Relaxed structures: NiCdGa4Bi4

In NiCdGa4Bi4 at 4.5 GPa, every Ni atom was replaced by Cu or Pt. Each began in the structure of NiCdGa4Bi4, and the atoms and the lattice relaxed at 4.5 GPa within its symmetry.

CuCdGa4Bi4 (C222), at 4.5 GPa, relaxed in PBEsol (GPAW):
{"group": "C222", "cell": {"a": 6.426, "b": 11.84, "c": 6.001}, "sites": [["Bi", "8l", 0.1977, 0.1265, 0.6626], ["Cd", "2a", 0, 0, 0], ["Cu", "2c", 0, 0.5, 0.5], ["Ga", "8l", 0.1496, 0.3531, 0.1713]]}

PtCdGa4Bi4 (C222), at 4.5 GPa, relaxed in PBEsol (GPAW):
{"group": "C222", "cell": {"a": 6.442, "b": 11.549, "c": 6.202}, "sites": [["Bi", "8l", 0.1803, 0.1279, 0.6682], ["Cd", "2a", 0, 0, 0], ["Ga", "8l", 0.1419, 0.3552, 0.1766], ["Pt", "2c", 0, 0.5, 0.5]]}
